Relaxed structures: Sb2STe2

In Sb2STe2, one S atom in 7 was replaced by Se or Br. All runs used one cell of 35 atoms, in which the atoms and the lattice relaxed.

Se substituting for S in Sb2STe2 (R3m), 1 in 7, relaxed in PBE+D3(BJ) (VASP):
{"group": "R3", "cell": {"a": 10.976, "c": 29.108}, "sites": [["S", "9b", 0.0483, 0.8117, 0.4506], ["S", "9b", 0.1414, 0.4291, 0.7837], ["Sb", "3a", 0, 0, 0.4061], ["Sb", "3a", 0, 0, 0.5993], ["Sb", "9b", 0.0471, 0.8085, 0.0723], ["Sb", "9b", 0.0485, 0.8098, 0.2661], ["Sb", "9b", 0.138, 0.4236, 0.4059], ["Sb", "9b", 0.1429, 0.4278, 0.5995], ["Se", "3a", 0, 0, 0.7893], ["Te", "3a", 0, 0, 0.005], ["Te", "3a", 0, 0, 0.2057], ["Te", "9b", 0.0473, 0.8101, 0.6712], ["Te", "9b", 0.0481, 0.8083, 0.8724], ["Te", "9b", 0.1425, 0.429, 0.2056], ["Te", "9b", 0.145, 0.4278, 0.0043]]}

Br substituting for S in Sb2STe2 (R3m), 1 in 7, relaxed in PBE+D3(BJ) (VASP):
{"group": "R3", "cell": {"a": 11.072, "c": 28.978}, "sites": [["Br", "3a", 0, 0, 0.7903], ["S", "9b", 0.0523, 0.8168, 0.451], ["S", "9b", 0.138, 0.4314, 0.7835], ["Sb", "3a", 0, 0, 0.408], ["Sb", "3a", 0, 0, 0.5994], ["Sb", "9b", 0.0415, 0.8043, 0.0729], ["Sb", "9b", 0.0542, 0.8118, 0.2641], ["Sb", "9b", 0.1231, 0.4064, 0.4031], ["Sb", "9b", 0.1449, 0.4274, 0.6002], ["Te", "3a", 0, 0, 0.0065], ["Te", "3a", 0, 0, 0.2052], ["Te", "9b", 0.0461, 0.8098, 0.671], ["Te", "9b", 0.0492, 0.8077, 0.8739], ["Te", "9b", 0.1417, 0.4316, 0.2054], ["Te", "9b", 0.1501, 0.4277, 0.005]]}
